Relaxed structures: LaPdAgAl2

In LaPdAgAl2, one Al atom in 12 (5-fold site) was replaced by Zn, Ga or Pb. All runs used one cell of 30 atoms, in which the atoms and the lattice relaxed.

LaPdAgAl2 (Cmme), relaxed in r2SCAN:
{"group": "Cmme", "cell": {"a": 6.264, "b": 6.28, "c": 10.478}, "sites": [["Ag", "4g", 0, 0.25, 0.6373], ["Al", "4b", 0.25, 0, 0.5], ["Al", "4g", 0, 0.25, 0.8878], ["La", "4g", 0, 0.25, 0.2436], ["Pd", "4a", 0.25, 0, 0]]}

LaPdAgAl2 (Cmme), relaxed in PBEsol:
{"group": "Cmme", "cell": {"a": 6.223, "b": 6.24, "c": 10.327}, "sites": [["Ag", "4g", 0, 0.25, 0.6363], ["Al", "4b", 0.25, 0, 0.5], ["Al", "4g", 0, 0.25, 0.8853], ["La", "4g", 0, 0.25, 0.2425], ["Pd", "4a", 0.25, 0, 0]]}

Zn substituting for Al (5-fold site) in LaPdAgAl2 (Cmme), 1 in 12, relaxed in r2SCAN:
{"group": "Cmm2", "cell": {"a": 6.29, "b": 18.827, "c": 10.423}, "sites": [["Ag", "2a", 0, 0, 0.6336], ["Ag", "2b", 0, 0.5, 0.3603], ["Ag", "4e", 0, 0.1663, 0.3644], ["Ag", "4e", 0, 0.3334, 0.6379], ["Al", "2b", 0, 0.5, 0.1099], ["Al", "4c", 0.25, 0.25, 0.501], ["Al", "4e", 0, 0.1675, 0.1132], ["Al", "4e", 0, 0.3317, 0.8878], ["Al", "8f", 0.2466, 0.4169, 0.4995], ["La", "2a", 0, 0, 0.2406], ["La", "2b", 0, 0.5, 0.7599], ["La", "4e", 0, 0.1649, 0.7569], ["La", "4e", 0, 0.3335, 0.243], ["Pd", "4c", 0.25, 0.25, 0.0007], ["Pd", "8f", 0.2471, 0.4149, 0.0007], ["Zn", "2a", 0, 0, 0.8853]]}

Zn substituting for Al (5-fold site) in LaPdAgAl2 (Cmme), 1 in 12, relaxed in PBEsol:
{"group": "Cmm2", "cell": {"a": 6.246, "b": 18.704, "c": 10.279}, "sites": [["Ag", "2a", 0, 0, 0.6331], ["Ag", "2b", 0, 0.5, 0.3609], ["Ag", "4e", 0, 0.1663, 0.3655], ["Ag", "4e", 0, 0.3335, 0.6366], ["Al", "2b", 0, 0.5, 0.1119], ["Al", "4c", 0.25, 0.25, 0.501], ["Al", "4e", 0, 0.1674, 0.1159], ["Al", "4e", 0, 0.3314, 0.8852], ["Al", "8f", 0.247, 0.4171, 0.4993], ["La", "2a", 0, 0, 0.239], ["La", "2b", 0, 0.5, 0.7617], ["La", "4e", 0, 0.1645, 0.7583], ["La", "4e", 0, 0.3335, 0.242], ["Pd", "4c", 0.25, 0.25, 0.0009], ["Pd", "8f", 0.2473, 0.4148, 0.0005], ["Zn", "2a", 0, 0, 0.8836]]}

Ga substituting for Al (5-fold site) in LaPdAgAl2 (Cmme), 1 in 12, relaxed in r2SCAN:
{"group": "Cmm2", "cell": {"a": 6.255, "b": 18.75, "c": 10.53}, "sites": [["Ag", "2a", 0, 0, 0.6267], ["Ag", "2b", 0, 0.5, 0.3649], ["Ag", "4e", 0, 0.1676, 0.3612], ["Ag", "4e", 0, 0.3322, 0.6421], ["Al", "2b", 0, 0.5, 0.1155], ["Al", "4c", 0.25, 0.25, 0.5012], ["Al", "4e", 0, 0.1652, 0.1115], ["Al", "4e", 0, 0.335, 0.8918], ["Al", "8f", 0.246, 0.414, 0.4996], ["Ga", "2a", 0, 0, 0.8747], ["La", "2a", 0, 0, 0.2487], ["La", "2b", 0, 0.5, 0.7545], ["La", "4e", 0, 0.1658, 0.7587], ["La", "4e", 0, 0.3335, 0.2413], ["Pd", "4c", 0.25, 0.25, 0.0007], ["Pd", "8f", 0.2477, 0.0812, 0.9999]]}

Ga substituting for Al (5-fold site) in LaPdAgAl2 (Cmme), 1 in 12, relaxed in PBEsol:
{"group": "Cmm2", "cell": {"a": 6.209, "b": 18.631, "c": 10.387}, "sites": [["Ag", "2a", 0, 0, 0.6254], ["Ag", "2b", 0, 0.5, 0.3668], ["Ag", "4e", 0, 0.1678, 0.3616], ["Ag", "4e", 0, 0.3321, 0.6416], ["Al", "2b", 0, 0.5, 0.119], ["Al", "4c", 0.25, 0.25, 0.5012], ["Al", "4e", 0, 0.165, 0.1135], ["Al", "4e", 0, 0.3353, 0.8897], ["Al", "8f", 0.2465, 0.4137, 0.4995], ["Ga", "2a", 0, 0, 0.8715], ["La", "2a", 0, 0, 0.2484], ["La", "2b", 0, 0.5, 0.7549], ["La", "4e", 0, 0.1658, 0.7602], ["La", "4e", 0, 0.3334, 0.2399], ["Pd", "4c", 0.25, 0.25, 0.0006], ["Pd", "8f", 0.2474, 0.0806, 0.9998]]}

Pb substituting for Al (5-fold site) in LaPdAgAl2 (Cmme), 1 in 12, relaxed in r2SCAN:
{"group": "Cmm2", "cell": {"a": 6.252, "b": 18.906, "c": 10.64}, "sites": [["Ag", "2a", 0, 0, 0.5932], ["Ag", "2b", 0, 0.5, 0.3758], ["Ag", "4e", 0, 0.17, 0.3581], ["Ag", "4e", 0, 0.3305, 0.6481], ["Al", "2b", 0, 0.5, 0.1276], ["Al", "4c", 0.25, 0.25, 0.5021], ["Al", "4e", 0, 0.1638, 0.1106], ["Al", "4e", 0, 0.3363, 0.8947], ["Al", "8f", 0.2398, 0.4065, 0.4978], ["La", "2a", 0, 0, 0.2566], ["La", "2b", 0, 0.5, 0.7425], ["La", "4e", 0, 0.1693, 0.7607], ["La", "4e", 0, 0.3327, 0.2368], ["Pb", "2a", 0, 0, 0.8561], ["Pd", "4c", 0.25, 0.25, 0.0002], ["Pd", "8f", 0.2425, 0.4186, 0.0085]]}

Pb substituting for Al (5-fold site) in LaPdAgAl2 (Cmme), 1 in 12, relaxed in PBEsol:
{"group": "Cmm2", "cell": {"a": 6.188, "b": 18.801, "c": 10.516}, "sites": [["Ag", "2a", 0, 0, 0.5918], ["Ag", "2b", 0, 0.5, 0.3788], ["Ag", "4e", 0, 0.1704, 0.3576], ["Ag", "4e", 0, 0.3303, 0.6477], ["Al", "2b", 0, 0.5, 0.1326], ["Al", "4c", 0.25, 0.25, 0.502], ["Al", "4e", 0, 0.1636, 0.1119], ["Al", "4e", 0, 0.3371, 0.8928], ["Al", "8f", 0.2411, 0.4061, 0.4976], ["La", "2a", 0, 0, 0.2564], ["La", "2b", 0, 0.5, 0.7424], ["La", "4e", 0, 0.1696, 0.7627], ["La", "4e", 0, 0.3324, 0.2353], ["Pb", "2a", 0, 0, 0.8531], ["Pd", "4c", 0.25, 0.25, 0.9998], ["Pd", "8f", 0.2429, 0.4197, 0.0087]]}
